TiMoSi (F-43m)

TiMoSi was derived from TiMoAl (F-43m; itself made from PtAl2 by substitution) by replacing Al by Si.

Method
VASP relaxed the cell in r2SCAN, with PBE PAW potentials (Si, Ti_sv, Mo_sv), a 500 eV cutoff, Gaussian smearing of 0.1 eV. A copy was also relaxed with PBEsol (VASP), the machine-learned potential MACE-MPA-0 and LAK (VASP).

Computing times, on virtual CPUs of a shared Intel Xeon server
Method | k-points | One run
r2SCAN (VASP) | 10×10×10 | not given
r2SCAN (GPAW) | 10×10×10 | 66 s on 2 CPUs
PBEsol (VASP) | 10×10×10 | not given
LAK (VASP) | 10×10×10 | not given
MACE-MPA-0 | n/a | under 1 s on 1 CPU
One run is the wall time to compute the 3-atom cell from scratch, at fixed geometry with those k-points, plus any analysis of its bands, orbitals and charges, which differs between methods.

A machine-learned potential finds that this structure, once disturbed, distorts and gains at least 808 meV per atom. The Fermi velocity is from interpolated bands, which at times puts it 10 to 20% too low. The density of states is a broadened average over interpolated bands, and can be 20% or more from the value at the Fermi level itself.

Properties
Formation energy (eV/atom): r2SCAN gives 0.330, PBEsol gives 0.286, MACE-MPA-0 gives 0.268
Volume per atom (Å³): r2SCAN gives 17.62, PBEsol gives 17.19, MACE-MPA-0 gives 17.24, LAK gives 18.31
Density of states at E_F (states/eV per atom): r2SCAN gives 0.84, PBEsol gives 0.84, LAK gives 0.82
Mean Fermi velocity (10⁵ m/s): r2SCAN gives 2.3, PBEsol gives 2.3, LAK gives 2.1

It has no band gap in r2SCAN, and the states at the Fermi level are mainly Ti d and Mo d.

Stability
At 0 K, MACE-MPA-0 finds it unstable against strain. In r2SCAN it is unstable against its elements.

Structure
data_TiMoSi
_symmetry_space_group_name_H-M 'F-43m'
_symmetry_Int_Tables_number 216
_cell_length_a 5.958
_cell_length_b 5.958
_cell_length_c 5.958
_cell_angle_alpha 90
_cell_angle_beta 90
_cell_angle_gamma 90
loop_
_atom_site_label
_atom_site_fract_x
_atom_site_fract_y
_atom_site_fract_z
Si1 0.25 0.25 0.25
Ti1 0.25 0.25 0.75
Mo1 0 0 0